Crystal record: Na2BiSbTe4 (C2/m)

This crystal was built from Tl2BiSbTe4 (C2/m; itself made from TlBiTe2 by substitution) by replacing Tl by Na.

How was it computed?
PBEsol: plane-wave DFT (our DFT code), gave the structure
PET-OMat-S: machine-learned potential, relaxed for itself
r2SCAN: meta-GGA DFT (our DFT code), at the PBEsol geometry
RPBE: plane-wave DFT (VASP), at the PBEsol geometry

Computing times, on virtual CPUs of a shared Intel Xeon (Granite Rapids) server
Method | k-points | One run
PBEsol (our DFT code) | 6×4×4 | 1.9 min on 1 CPU
RPBE (VASP) | 6×4×4 | not given
r2SCAN (our DFT code) | 6×4×4 | 2.3 min on 1 CPU
PET-OMat-S | n/a | under 1 s on 1 CPU
One run is the wall time to compute the 8-atom cell from scratch, at fixed geometry with those k-points, plus any analysis of its bands, orbitals and charges, which differs between methods.

Spin-orbit coupling is left out of the properties listed below, though the crystal holds Bi and Te.

Where are the atoms?
The crystal is monoclinic (C2/m). Its primitive cell in POSCAR format:
Na2BiSbTe4
1.0
-0.0001 -4.4009 0
-1.2375 0 7.5094
-7.6202 -2.2003 0.0261
Sb Te Na Bi
1 4 2 1
Direct
0 0 0
0.1185 0.3664 0.763
0.3835 0.1215 0.2329
0.6165 0.8785 0.7671
0.8815 0.6336 0.237
0.7525 0.2509 0.4951
0.2475 0.7491 0.5049
0.5 0.5 0

Na has 6 Te at 3.22 to 3.23 Å; Bi has 6 Te at 3.12 Å; Sb has 6 Te at 3.06 Å.

What does the calculation predict?
Property | Method and value
Band gap (eV) | PBEsol gives 0.76, r2SCAN gives 1.10, RPBE gives 0.87
Formation energy (eV/atom) | PBEsol gives −0.481, PET-OMat-S gives −0.499
Volume per atom (Å³) | PBEsol gives 31.46, PET-OMat-S gives 33.06
Bulk modulus (GPa) | PET-OMat-S gives 27
Harmonic-mean electron mass (m_e) | PBEsol gives 0.132

In PBEsol the gap is indirect; the valence edge is mainly Te p; the conduction edge is mainly Sb p, Bi p and Te s.

What is known of its stability?
At 0 K, PET-OMat-S finds no imaginary vibration in a supercell of 16 atoms.